Relaxed structures: Ir2GeB2

In Ir2GeB2, a fraction x of the Ge atoms was replaced by Sn. Every composition used one cell of 15 atoms with 3 of these sites, and the atoms and the lattice relaxed.

Ir6SnGe2B6 (Fmmm), relaxed in PBEsol (VASP):
{"group": "Fmmm", "cell": {"a": 4.501, "b": 11.76, "c": 13.59}, "sites": [["B", "8f", 0.25, 0.25, 0.25], ["B", "16j", 0.25, 0.25, 0.0895], ["Ge", "8i", 0, 0, 0.3358], ["Ir", "8h", 0, 0.1322, 0.5], ["Ir", "16m", 0, 0.1229, 0.1722], ["Sn", "4a", 0, 0, 0]]}

Ir6Sn2GeB6 (Fmmm), relaxed in PBEsol (VASP):
{"group": "Fmmm", "cell": {"a": 4.566, "b": 11.821, "c": 13.765}, "sites": [["B", "8f", 0.25, 0.25, 0.25], ["B", "16j", 0.25, 0.25, 0.0776], ["Ge", "4a", 0, 0, 0], ["Ir", "8h", 0, 0.1233, 0.5], ["Ir", "16m", 0, 0.1313, 0.1616], ["Sn", "8i", 0, 0, 0.3307]]}

Ir2SnB2 (I4/mmm), relaxed in PBEsol (VASP):
{"group": "I4/mmm", "cell": {"a": 3.275, "c": 11.903}, "sites": [["B", "4d", 0, 0.5, 0.25], ["Ir", "4e", 0, 0, 0.3688], ["Sn", "2a", 0, 0, 0]]}
